Computed properties of K2PdF4 (P4/mmm)

K2PdF4 was built from K2PdCl4 (P4/mmm) by replacing Cl by F.

The geometry is from r2SCAN (VASP, 520 eV cutoff) under symmetry constraints. Single-point runs followed with the hybrid PBE0@PBE (GPAW). Values from PBEsol (VASP) and the machine-learned potential PET-MAD-S 1.6 follow a separate relaxation.

Computing times, on virtual CPUs of a shared server
Method | k-points | One run
r2SCAN (VASP) | 4×4×7 | not given
r2SCAN (GPAW) | 4×4×7 | 6.5 min on 2 CPUs
PBEsol (VASP) | 4×4×7 | not given
TPSS (VASP) | 4×4×7 | not given
PBE0@PBE (GPAW) | 3×3×4 | 2.5 min on 2 CPUs
PET-MAD-S 1.6 | n/a | under 1 s on 1 CPU
One run is the wall time to compute the 7-atom cell from scratch, at fixed geometry with those k-points, plus any analysis of its bands, orbitals and charges, which differs between methods.

The PBE0@PBE k-mesh misses a band edge, which was reached by a step of 0.11 eV along the r2SCAN bands.

The crystal is tetragonal (P4/mmm). Its primitive cell in extended XYZ format, in Å:
7
Lattice="6.0815 0 0 0 6.0815 0 0 0 3.425" pbc="T T T"
F 1.394 4.687 0
F 1.394 1.394 0
F 4.687 4.687 0
F 4.687 1.394 0
K 3.041 0 1.713
K 0 3.041 1.713
Pd 0 0 0

K has 8 F at 2.75 Å; Pd has 4 F at 1.97 Å.

Band gap (eV): r2SCAN gives 1.68, PBE0@PBE gives 3.98, PBEsol gives 1.36
Formation energy (eV/atom): r2SCAN gives −2.400, PBEsol gives −2.173, PET-MAD-S 1.6 gives −2.407
Volume per atom (Å³): r2SCAN gives 18.10, PBEsol gives 18.08, PET-MAD-S 1.6 gives 18.09
Bulk modulus (GPa): PET-MAD-S 1.6 gives 25
Highest TO phonon at Γ (cm⁻¹): PBEsol gives 533, PET-MAD-S 1.6 gives 524

In r2SCAN the gap is indirect; the valence edge is mainly Pd d; the conduction edge is mainly Pd d and F p.

At 0 K, PBEsol finds no imaginary vibration at the zone centre.